Computed properties of Cd4La3CePd8 (R-3m)

Cd4La3CePd8 was derived from MgLaPd2 (R-3m) by replacing Mg by Cd, then replacing 25% of the La by Gd in an ordered pattern, then replacing Gd by Ce.

We optimised the atoms and lattice with plane-wave PBEsol in VASP, keeping the symmetry. We then ran PBEsol+SOC (VASP) on the result.

Computing times, on virtual CPUs of a shared AMD EPYC server
Method | k-points | One run
PBEsol (VASP) | 5×5×5 | 2.2 min on 16 CPUs
PBEsol+SOC (VASP) | 5×5×5 | 11 min on 16 CPUs
r2SCAN (VASP) | 5×5×5 | 8.2 min on 16 CPUs
MS-B86bl (VASP) | 5×5×5 | 4.7 min on 16 CPUs
One run is the wall time to compute the 16-atom cell from scratch, at fixed geometry with those k-points, plus any analysis of its bands, orbitals and charges, which differs between methods.

PBEsol: Without U the 4f levels lie too near the Fermi level. PBEsol+SOC: Without U the 4f levels lie too near the Fermi level; the spins' axis needn't be the easy one; such a functional's orbital moments tend to be too small, by 30 to 50% in metallic Fe and Co and several times over in CoO; the orbital moments and any gap depend on which of an open shell's states the run finds, which needn't be the lowest. The density of states is a broadened average over interpolated bands, and can be 20% or more from the value at the Fermi level itself.

The crystal is trigonal (R-3m). Its primitive cell in fractional coordinates:
a, b, c = 7.003, 7.003, 7.003 Å; α, β, γ = 97.37°, 82.63°, 97.37°
Cd 0.5 0.5 0.5
Cd 0.5 0 0
Cd 0 0.5 0
Cd 0 0 0.5
Pd 0.2077 0.7923 0.2077
Pd 0.2167 0.2801 0.7199
Pd 0.7199 0.7833 0.7199
Pd 0.7199 0.2801 0.2167
Pd 0.7923 0.2077 0.7923
Pd 0.7833 0.7199 0.2801
Pd 0.2801 0.2167 0.2801
Pd 0.2801 0.7199 0.7833
Ce 0 0 0
La 0 0.5 0.5
La 0.5 0 0.5
La 0.5 0.5 0

Property | Method and value
Formation energy (eV/atom) | PBEsol gives −0.609
Volume per atom (Å³) | PBEsol gives 20.98
Density of states within 0.4 eV of E_F (states/eV per atom) | PBEsol gives 1.28, PBEsol+SOC gives 1.08

It has no band gap in PBEsol, and the states at the Fermi level are mainly Ce f.

At 0 K, the machine-learned potential PET-OMat-S finds a vibration that is very soft or unstable.